Tetragonal Ti2TaNbCu2Al10 from first principles

This crystal was modelled from TiTaRuAl5 (P4/mmm; itself made from TiTaAl6 by substitution) by replacing 50% of the Ta by Nb in an ordered pattern, then replacing Ru by Cu.

How was it computed?
The geometry is from r2SCAN (500 eV cutoff) under symmetry constraints. Values from the hybrid HSE06 and PBEsol follow a separate relaxation.

Computing times, on virtual CPUs of a shared AMD EPYC server
Method | k-points | One run
r2SCAN | 6×6×6 | 66 s on 1 CPU
PBEsol | 6×6×6 | 33 s on 1 CPU
r2SCAN (second run) | 6×6×6 | 48 s on 1 CPU
HSE06 | 6×6×6 | 81 s on 8 CPUs
HISS | 6×6×6 | 53 s on 8 CPUs
One run is the wall time to compute the 16-atom cell from scratch, at fixed geometry with those k-points, plus any analysis of its bands, orbitals and charges, which differs between methods.

HSE06 tends to make a metal's bands too wide and its moments too large, so a GGA is often nearer to measurement. The density of states is a broadened average over interpolated bands, and can be 20% or more from the value at the Fermi level itself.

Where are the atoms?
The crystal is tetragonal (I4/mmm). Its primitive cell in POSCAR format:
Ti2TaNbCu2Al10
1.0
-3.7963 3.7963 0
-3.7963 -3.7963 0
3.7963 0 8.5852
Al Ti Cu Nb Ta
10 2 2 1 1
Direct
0 0.5 0
0.5 0 0
0.3783 0.877 0.2553
0.877 0.3783 0.2553
0.123 0.123 0.7447
0.6217 0.6217 0.7447
0.877 0.877 0.2553
0.3783 0.3783 0.2553
0.6217 0.123 0.7447
0.123 0.6217 0.7447
0.25 0.75 0.5
0.75 0.25 0.5
0.2347 0.2347 0.4693
0.7653 0.7653 0.5307
0 0 0
0.5 0.5 0

What does the calculation predict?
Formation energy (eV/atom): r2SCAN gives −0.277, HSE06 gives −0.275, PBEsol gives −0.248
Volume per atom (Å³): r2SCAN gives 15.47, HSE06 gives 15.57, PBEsol gives 15.33
Bulk modulus (GPa): r2SCAN gives 121, HSE06 gives 121, PBEsol gives 121
Density of states within 0.4 eV of E_F (states/eV per atom): r2SCAN gives 0.62, HSE06 gives 0.46, PBEsol gives 0.68

It has no band gap in r2SCAN. It has none in HSE06 or HISS either.

What is known of its stability?
At 0 K, PBEsol finds no imaginary vibration at the zone centre.